Ba2Al3GaO8 (P1)

This crystal was built from BaAl2O4 (Ama2) by replacing 25% of the Al by Ga in an ordered pattern.

r2SCAN: meta-GGA DFT (our DFT code), gave the structure
HSE06: hybrid DFT (our DFT code), relaxed for itself
PBEsol: plane-wave DFT (our DFT code), relaxed for itself

Computing times, on virtual CPUs of a shared AMD EPYC server
Method | k-points | One run
r2SCAN (our DFT code) | 3×6×6 | 2.9 min on 1 CPU
PBEsol (our DFT code) | 3×6×6 | 88 s on 1 CPU
DD-RSH-CAM (VASP) | 2×3×3 | not given
HSE06 (our DFT code) | 2×3×3 | 70 s on 1 CPU
One run is the wall time to compute the 14-atom cell from scratch, at fixed geometry with those k-points, plus any analysis of its bands, orbitals and charges, which differs between methods. One run of DD-RSH-CAM (VASP) leaves out the run for its permittivity. Semilocal runs correct the energies, forces and stresses of HSE06 (our DFT code) for a coarse k-mesh, and a single run's time leaves them out.

The HSE06 k-mesh is coarse, which can put its gap about 0.05 eV off.

The crystal is triclinic, P1 (No. 1), with a = 5.208 Å, b = 5.262 Å, c = 8.832 Å, α = 90.0°, β = 90.0°, γ = 60.7°. Its sites are O (0.358, 0.983, 0.990), (0.370, 0.992, 0.510), (0.229, 0.393, 0.745), (0.594, 0.652, 0.251), (0.662, 0.349, 0.979), (0.997, 0.646, 0.036), (0.643, 0.358, 0.522), (0.009, 0.624, 0.464); Ga (0.318, 0.340, 0.948); Al (0.656, 0.660, 0.057), (0.318, 0.340, 0.552), (0.657, 0.659, 0.445); Ba (0.001, 0.997, 0.749), (0.997, 0.009, 0.252).

At 0 K, r2SCAN finds no imaginary vibration at the zone centre.

Property | r2SCAN | HSE06 | PBEsol
Band gap (eV) | 4.38 | 5.46 | 3.74
Formation energy (eV/atom) | −3.104 | −2.954 | −2.879
Volume per atom (Å³) | 15.07 | 15.11 | 14.92
Mean static permittivity | 10.9 | n/a | 12.3
Bulk modulus (GPa) | n/a | 86 | 85
Harmonic-mean electron mass (m_e) | 0.449 | 0.435 | 0.422

In r2SCAN the gap is direct; the valence edge is mainly O p. The hybrid DD-RSH-CAM in the program VASP disagrees on the band gap, giving 7.57 eV.